Relaxed structures: KC2N2Br

In KC2N2Br, every K atom was replaced by Li, Na, Rb or Cs. Each began in the structure of KC2N2Br, and the atoms and the lattice relaxed within its symmetry.

KC2N2Br (C2/m), relaxed in WC (Quantum ESPRESSO):
{"group": "C2/m", "cell": {"a": 7.473, "b": 4.439, "c": 9.251, "beta": 97.24}, "sites": [["Br", "2d", 0, 0.5, 0.5], ["C", "4i", 0.0929, 0.5, 0.7238], ["K", "2a", 0, 0, 0], ["N", "4i", 0.1426, 0.5, 0.8497]]}

LiC2N2Br (C2/m), unstable to distortion according to a learned potential, relaxed in WC (Quantum ESPRESSO):
{"group": "C2/m", "cell": {"a": 6.019, "b": 3.971, "c": 8.154, "beta": 92.18}, "sites": [["Br", "2d", 0, 0.5, 0.5], ["C", "4i", 0.1383, 0.5, 0.269], ["Li", "2a", 0, 0, 0], ["N", "4i", 0.2268, 0.5, 0.1429]]}

LiC2N2Br (C2/m), unstable to distortion according to a learned potential, relaxed in r2SCAN (VASP):
{"group": "C2/m", "cell": {"a": 6.048, "b": 3.908, "c": 8.19, "beta": 91.69}, "sites": [["Br", "2d", 0, 0.5, 0.5], ["C", "4i", 0.134, 0.5, 0.2673], ["Li", "2a", 0, 0, 0], ["N", "4i", 0.2208, 0.5, 0.1417]]}

LiC2N2Br (C2/m), unstable to distortion according to a learned potential, relaxed in HSE06 (VASP):
{"group": "C2/m", "cell": {"a": 6.229, "b": 4.324, "c": 8.242, "beta": 91.45}, "sites": [["Br", "2d", 0, 0.5, 0.5], ["C", "4i", 0.1484, 0.5, 0.73], ["Li", "2a", 0, 0, 0], ["N", "4i", 0.2434, 0.5, 0.8531]]}

NaC2N2Br (C2/m), unstable to distortion according to a learned potential, relaxed in WC (Quantum ESPRESSO):
{"group": "C2/m", "cell": {"a": 6.527, "b": 3.993, "c": 8.623, "beta": 91.53}, "sites": [["Br", "2d", 0, 0.5, 0.5], ["C", "4i", 0.1154, 0.5, 0.2758], ["N", "4i", 0.1764, 0.5, 0.1486], ["Na", "2a", 0, 0, 0]]}

NaC2N2Br (C2/m), unstable to distortion according to a learned potential, relaxed in r2SCAN (VASP):
{"group": "C2/m", "cell": {"a": 6.479, "b": 3.908, "c": 8.58, "beta": 92.23}, "sites": [["Br", "2d", 0, 0.5, 0.5], ["C", "4i", 0.1153, 0.5, 0.2749], ["N", "4i", 0.1776, 0.5, 0.1488], ["Na", "2a", 0, 0, 0]]}

NaC2N2Br (C2/m), unstable to distortion according to a learned potential, relaxed in HSE06 (VASP):
{"group": "C2/m", "cell": {"a": 6.648, "b": 4.017, "c": 8.724, "beta": 91.56}, "sites": [["Br", "2d", 0, 0.5, 0.5], ["C", "4i", 0.1087, 0.5, 0.7272], ["N", "4i", 0.1673, 0.5, 0.8542], ["Na", "2a", 0, 0, 0]]}

CsC2N2Br (R-3m), unstable to distortion according to a learned potential, relaxed in WC (SIESTA):
{"group": "R-3m", "cell": {"a": 4.846, "c": 28.639}, "sites": [["Br", "3b", 0, 0, 0.5], ["C", "6c", 0, 0, 0.4265], ["Cs", "3a", 0, 0, 0], ["N", "6c", 0, 0, 0.3845]]}

RbC2N2Br (C2/m), held on the lattice of KC2N2Br, relaxed in PBEsol (our DFT code) (doubtful):
{"group": "C2/m", "cell": {"a": 7.322, "b": 4.418, "c": 9.068, "beta": 93.39}, "sites": [["Br", "2d", 0, 0.5, 0.5], ["C", "4i", 0.1059, 0.5, 0.7174], ["N", "4i", 0.1541, 0.5, 0.8425], ["Rb", "2a", 0, 0, 0]]}

RbC2N2Br (C2/m), held on the lattice of KC2N2Br, relaxed in WC (Quantum ESPRESSO):
{"group": "C2/m", "cell": {"a": 7.448, "b": 4.465, "c": 9.126, "beta": 94.97}, "sites": [["Br", "2d", 0, 0.5, 0.5], ["C", "4i", 0.1012, 0.5, 0.7198], ["N", "4i", 0.1495, 0.5, 0.8458], ["Rb", "2a", 0, 0, 0]]}

RbC2N2Br (C2/m), held on the lattice of KC2N2Br, relaxed in r2SCAN (VASP):
{"group": "C2/m", "cell": {"a": 7.155, "b": 4.434, "c": 8.841, "beta": 93.02}, "sites": [["Br", "2d", 0, 0.5, 0.5], ["C", "4i", 0.1198, 0.5, 0.2907], ["N", "4i", 0.1743, 0.5, 0.1687], ["Rb", "2a", 0, 0, 0]]}
